Relaxed structures: Si2C3

Hydrostatic pressure was applied to Si2C3. The atoms and the lattice relaxed at each pressure.

Si2C3 (R3m), unstable to distortion according to a learned potential, relaxed in r2SCAN+rVV10 (VASP):
{"group": "R3m", "cell": {"a": 2.806, "c": 42.608}, "sites": [["C", "3a", 0, 0, 0.0151], ["C", "3a", 0, 0, 0.0513], ["C", "3a", 0, 0, 0.1856], ["C", "3a", 0, 0, 0.446], ["C", "3a", 0, 0, 0.6696], ["C", "3a", 0, 0, 0.7912], ["Si", "3a", 0, 0, 0.2297], ["Si", "3a", 0, 0, 0.4016], ["Si", "3a", 0, 0, 0.6242], ["Si", "3a", 0, 0, 0.8358]]}

Si2C3 (R3m), unstable to distortion according to a learned potential, relaxed in rev-vdW-DF2 (VASP):
{"group": "R3m", "cell": {"a": 2.815, "c": 42.843}, "sites": [["C", "3a", 0, 0, 0.2089], ["C", "3a", 0, 0, 0.3303], ["C", "3a", 0, 0, 0.554], ["C", "3a", 0, 0, 0.8144], ["C", "3a", 0, 0, 0.9489], ["C", "3a", 0, 0, 0.9849], ["Si", "3a", 0, 0, 0.1643], ["Si", "3a", 0, 0, 0.3757], ["Si", "3a", 0, 0, 0.5983], ["Si", "3a", 0, 0, 0.7703]]}

Si2C3 (R3m), at 2 GPa, relaxed in r2SCAN+rVV10 (VASP) (doubtful: the cell's symmetry or starting geometry may have kept it from a lower structure):
{"group": "R3m", "cell": {"a": 2.796, "c": 42.407}, "sites": [["C", "3a", 0, 0, 0.2087], ["C", "3a", 0, 0, 0.3306], ["C", "3a", 0, 0, 0.5539], ["C", "3a", 0, 0, 0.8141], ["C", "3a", 0, 0, 0.9488], ["C", "3a", 0, 0, 0.9852], ["Si", "3a", 0, 0, 0.164], ["Si", "3a", 0, 0, 0.3762], ["Si", "3a", 0, 0, 0.5984], ["Si", "3a", 0, 0, 0.7699]]}

Si2C3 (R3m), at 2 GPa, relaxed in rev-vdW-DF2 (VASP):
{"group": "R3m", "cell": {"a": 2.805, "c": 42.654}, "sites": [["C", "3a", 0, 0, 0.2089], ["C", "3a", 0, 0, 0.3305], ["C", "3a", 0, 0, 0.5539], ["C", "3a", 0, 0, 0.8141], ["C", "3a", 0, 0, 0.949], ["C", "3a", 0, 0, 0.9851], ["Si", "3a", 0, 0, 0.1641], ["Si", "3a", 0, 0, 0.376], ["Si", "3a", 0, 0, 0.5984], ["Si", "3a", 0, 0, 0.77]]}

Si2C3 (R3m), at 4 GPa, relaxed in r2SCAN+rVV10 (VASP) (doubtful: the cell's symmetry or starting geometry may have kept it from a lower structure):
{"group": "R3m", "cell": {"a": 2.787, "c": 42.219}, "sites": [["C", "3a", 0, 0, 0.2087], ["C", "3a", 0, 0, 0.3309], ["C", "3a", 0, 0, 0.5539], ["C", "3a", 0, 0, 0.8138], ["C", "3a", 0, 0, 0.949], ["C", "3a", 0, 0, 0.9854], ["Si", "3a", 0, 0, 0.1638], ["Si", "3a", 0, 0, 0.3765], ["Si", "3a", 0, 0, 0.5985], ["Si", "3a", 0, 0, 0.7696]]}

Si2C3 (R3m), at 4 GPa, relaxed in rev-vdW-DF2 (VASP):
{"group": "R3m", "cell": {"a": 2.795, "c": 42.474}, "sites": [["C", "3a", 0, 0, 0.2088], ["C", "3a", 0, 0, 0.3307], ["C", "3a", 0, 0, 0.5538], ["C", "3a", 0, 0, 0.8139], ["C", "3a", 0, 0, 0.9491], ["C", "3a", 0, 0, 0.9853], ["Si", "3a", 0, 0, 0.164], ["Si", "3a", 0, 0, 0.3763], ["Si", "3a", 0, 0, 0.5984], ["Si", "3a", 0, 0, 0.7697]]}

Si2C3 (R3m), at 6 GPa, relaxed in r2SCAN+rVV10 (VASP) (doubtful: the cells may differ in a second way, such as a distortion that only some of them made, so their differences needn't come from the stated change):
{"group": "R3m", "cell": {"a": 2.786, "c": 40.755}, "sites": [["C", "3a", 0, 0, 0.2075], ["C", "3a", 0, 0, 0.3338], ["C", "3a", 0, 0, 0.5531], ["C", "3a", 0, 0, 0.8107], ["C", "3a", 0, 0, 0.9503], ["C", "3a", 0, 0, 0.988], ["Si", "3a", 0, 0, 0.1612], ["Si", "3a", 0, 0, 0.381], ["Si", "3a", 0, 0, 0.5993], ["Si", "3a", 0, 0, 0.7649]]}

Si2C3 (R3m), at 6 GPa, relaxed in rev-vdW-DF2 (VASP):
{"group": "R3m", "cell": {"a": 2.786, "c": 42.301}, "sites": [["C", "3a", 0, 0, 0.0145], ["C", "3a", 0, 0, 0.0507], ["C", "3a", 0, 0, 0.1864], ["C", "3a", 0, 0, 0.4462], ["C", "3a", 0, 0, 0.6691], ["C", "3a", 0, 0, 0.7912], ["Si", "3a", 0, 0, 0.2306], ["Si", "3a", 0, 0, 0.4016], ["Si", "3a", 0, 0, 0.6234], ["Si", "3a", 0, 0, 0.8362]]}
